Relaxed structures: Pb3Sn3S2Se4

In Pb3Sn3S2Se4, every Pb atom was replaced by Mg, Ge or Cd. Each began in the structure of Pb3Sn3S2Se4, and the atoms and the lattice relaxed within its symmetry.

Mg3Sn3S2Se4 (P-3m1), relaxed in PBEsol:
{"group": "P-3m1", "cell": {"a": 3.918, "c": 20.109}, "sites": [["Mg", "1a", 0, 0, 0], ["Mg", "2d", "1/3", "2/3", 0.1431], ["S", "2d", "1/3", "2/3", 0.9284], ["Se", "2c", 0, 0, 0.2191], ["Se", "2d", "1/3", "2/3", 0.4066], ["Sn", "1b", 0, 0, 0.5], ["Sn", "2d", "1/3", "2/3", 0.6856]]}

Ge3Sn3S2Se4 (P-3m1), unstable to distortion according to a learned potential, relaxed in PBEsol:
{"group": "P-3m1", "cell": {"a": 4.0, "c": 19.833}, "sites": [["Ge", "1a", 0, 0, 0], ["Ge", "2d", "1/3", "2/3", 0.1448], ["S", "2d", "1/3", "2/3", 0.9273], ["Se", "2c", 0, 0, 0.2242], ["Se", "2d", "1/3", "2/3", 0.408], ["Sn", "1b", 0, 0, 0.5], ["Sn", "2d", "1/3", "2/3", 0.6838]]}

Cd3Sn3S2Se4 (P-3m1), held on the lattice of Pb3Sn3S2Se4, relaxed in r2SCAN:
{"group": "P-3m1", "cell": {"a": 4.262, "c": 20.916}, "sites": [["Cd", "1a", 0, 0, 0], ["Cd", "2d", "1/3", "2/3", 0.1493], ["S", "2d", "1/3", "2/3", 0.9246], ["Se", "2c", 0, 0, 0.2298], ["Se", "2d", "1/3", "2/3", 0.41], ["Sn", "1b", 0, 0, 0.5], ["Sn", "2d", "1/3", "2/3", 0.6806]]}

Cd3Sn3S2Se4 (P-3m1), held on the lattice of Pb3Sn3S2Se4, relaxed in PBEsol:
{"group": "P-3m1", "cell": {"a": 4.208, "c": 20.658}, "sites": [["Cd", "1a", 0, 0, 0], ["Cd", "2d", "1/3", "2/3", 0.1488], ["S", "2d", "1/3", "2/3", 0.9243], ["Se", "2c", 0, 0, 0.2297], ["Se", "2d", "1/3", "2/3", 0.4098], ["Sn", "1b", 0, 0, 0.5], ["Sn", "2d", "1/3", "2/3", 0.681]]}
